Cd4PbS5 (R3m)

This crystal was built from Cd4ZnS5 (R3m) by replacing Zn by Pb.

Structure relaxed by r2SCAN in the program VASP. Also run on that structure: G0W0@r2SCAN (VASP). Relaxed separately: PBEsol (VASP).

Computing times, on virtual CPUs of a shared AMD EPYC server
Method | k-points | One run
r2SCAN (VASP) | 7×7×7 | 4.3 min on 16 CPUs
PBEsol (VASP) | 7×7×7 | 2.3 min on 4 CPUs
HSE06 (VASP) | 4×4×4 | 18 min on 16 CPUs
G0W0@r2SCAN (VASP) | 3×3×3 | 60 min on 16 CPUs
evGW0@r2SCAN (VASP) | 3×3×3 | 84 min on 16 CPUs
One run is the wall time to compute the 10-atom cell from scratch, at fixed geometry with those k-points, plus any analysis of its bands, orbitals and charges, which differs between methods.

A machine-learned potential finds that this structure, once disturbed, distorts and gains at least 34 meV per atom. The G0W0@r2SCAN k-mesh misses a band edge, which was reached by a step of 0.24 eV along the r2SCAN bands. Spin-orbit coupling is left out of the properties listed below, though the crystal holds Pb. The formation energy's elemental references include the S8 molecule.

Band gap (eV): r2SCAN gives 1.65, G0W0@r2SCAN gives 2.25, PBEsol gives 1.20
Formation energy (eV/atom): r2SCAN gives −0.709, PBEsol gives −0.540
Volume per atom (Å³): r2SCAN gives 27.18, PBEsol gives 26.48
Harmonic-mean electron mass (m_e): r2SCAN gives 0.263, PBEsol gives 0.224

In r2SCAN the gap is indirect; the valence edge is mainly S p; the conduction edge is mainly Cd s and S s. The self-consistent evGW0@r2SCAN in the program VASP gives a band gap of 2.27 eV. mBJ in the program VASP has no result, as it failed a test of convergence.

At 0 K, the machine-learned potential PET-MAD-S 1.6 finds a vibration that is very soft or unstable.

The crystal is trigonal (R3m). Its primitive cell in POSCAR format:
Cd4PbS5
1.0
-2.0931 -3.6254 0
4.1862 0 0
0 2.4169 17.9061
S Pb Cd
5 1 4
Direct
0.9103 0.9551 0.8654
0.4946 0.7473 0.2419
0.1183 0.5592 0.6775
0.7025 0.3513 0.0538
0.2882 0.1441 0.4322
0.4005 0.2003 0.6008
0.0062 0.0031 0.0094
0.5903 0.7951 0.3854
0.2143 0.6071 0.8214
0.7985 0.3992 0.1977